Relaxed structures: ScGe2SbSe5

The amount of Bi in a sheet of ScGe2SbSe5 was varied, by putting it in place of one Se atom (next to 6 Ge) in cells of 36 and 9 atoms. In each cell the atoms and the in-plane lattice relaxed.

A sheet of ScGe2SbSe5, relaxed in PBEsol (GPAW):
9
Lattice="3.9203 0 0 -1.9602 3.3951 0 0 0 26.2279" pbc="T T F"
Se 0 2.263 6.628
Sc 0 0 7.909
Se 1.96 1.132 9.656
Ge 0 2.263 11.308
Se 0 0 12.887
Ge 1.96 1.132 14.528
Se 0 2.263 16.099
Sb 0 0 18.025
Se 1.96 1.132 19.592

Bi substituting for Se (next to 6 Ge) in a sheet of ScGe2SbSe5, 5% Bi, relaxed in PBEsol (GPAW):
36
Lattice="7.8454 0 0 -3.9227 6.7943 0 0 0 26.2279" pbc="T T F"
Se 3.923 2.265 6.522
Se 0 2.254 6.584
Se -1.971 5.667 6.584
Se 1.971 5.667 6.584
Sc 3.923 0.026 7.84
Sc 1.984 3.384 7.84
Sc 5.861 3.384 7.84
Sc 0 0 7.876
Se 0 4.53 9.502
Se 1.981 1.144 9.605
Se 5.865 1.144 9.605
Se 3.923 4.507 9.605
Ge 3.923 2.265 11.235
Ge 0 2.354 11.282
Ge -1.884 5.617 11.282
Ge 1.884 5.617 11.282
Bi 0 0 12.885
Se -1.951 3.403 12.873
Se 1.951 3.403 12.873
Se 0 6.783 12.873
Ge 1.984 1.146 14.586
Ge 5.861 1.146 14.586
Ge 0 4.53 14.555
Ge 3.923 4.503 14.586
Se 0 2.274 16.134
Se -1.953 5.657 16.134
Se 1.953 5.657 16.134
Se 3.923 2.265 16.255
Sb 0 0 18.101
Sb -1.96 3.398 18.084
Sb 1.96 3.398 18.084
Sb 0 6.792 18.084
Se 1.955 1.129 19.655
Se 5.89 1.129 19.655
Se 0 4.53 19.665
Se 3.923 4.537 19.655

Bi substituting for Se (next to 6 Ge) in a sheet of ScGe2SbSe5, 20% Bi, relaxed in PBEsol (GPAW):
9
Lattice="3.911 0 0 -1.9555 3.387 0 0 0 26.2279" pbc="T T F"
Se 0 2.258 6.236
Sc 0 0 7.526
Se 1.955 1.129 9.257
Ge 0 2.258 10.972
Bi 0 0 12.877
Ge 1.955 1.129 14.905
Se 0 2.258 16.482
Sb 0 0 18.402
Se 1.955 1.129 19.975
